Relaxed structures: WNi4

Films of WNi4 with (001) faces were cut to different thicknesses. Each has the bulk's composition, and bare surfaces. The in-plane lattice was held at the bulk's, and all atoms relaxed.

WNi4 (I4/m), relaxed in PBE (VASP):
{"group": "I4/m", "cell": {"a": 5.745, "c": 3.555}, "sites": [["Ni", "8h", 0.0998, 0.6994, 0.5], ["W", "2a", 0, 0, 0]]}

The (001) surface of WNi4 (I4/m), 3.6 Å film, relaxed in PBE (VASP):
10
Lattice="5.7446 0 0 0 5.7446 0 0 0 14.778" pbc="T T F"
Ni 1.763 0.575 6.527
Ni 5.17 1.763 6.527
Ni 0.575 3.982 6.527
Ni 3.982 5.17 6.527
W 2.872 2.872 6.725
W 0 0 8.053
Ni 3.447 1.11 8.251
Ni 1.11 2.298 8.251
Ni 4.635 3.447 8.251
Ni 2.298 4.635 8.251

The (001) surface of WNi4 (I4/m), 5.3 Å film, relaxed in PBE (VASP):
15
Lattice="5.7446 0 0 0 5.7446 0 0 0 16.5561" pbc="T T F"
Ni 1.74 0.601 6.543
Ni 5.143 1.74 6.543
Ni 0.601 4.004 6.543
Ni 4.004 5.143 6.543
W 2.872 2.872 6.601
W 0 0 8.278
Ni 3.384 1.145 8.278
Ni 1.145 2.36 8.278
Ni 4.599 3.384 8.278
Ni 2.36 4.599 8.278
Ni 1.74 0.601 10.013
Ni 5.143 1.74 10.013
W 2.872 2.872 9.955
Ni 0.601 4.004 10.013
Ni 4.004 5.143 10.013

The (001) surface of WNi4 (I4/m), 7.1 Å film, relaxed in PBE (VASP):
20
Lattice="5.7446 0 0 0 5.7446 0 0 0 18.3341" pbc="T T F"
Ni 1.758 0.606 6.537
Ni 5.139 1.758 6.537
Ni 0.606 3.986 6.537
Ni 3.986 5.139 6.537
W 2.872 2.872 6.643
W 0 0 8.199
Ni 3.424 1.147 8.278
Ni 1.147 2.321 8.278
Ni 4.597 3.424 8.278
Ni 2.321 4.597 8.278
Ni 1.725 0.552 10.056
Ni 5.193 1.725 10.056
W 2.872 2.872 10.135
Ni 0.552 4.02 10.056
Ni 4.02 5.193 10.056
W 0 0 11.691
Ni 3.478 1.114 11.797
Ni 1.114 2.267 11.797
Ni 4.631 3.478 11.797
Ni 2.267 4.631 11.797
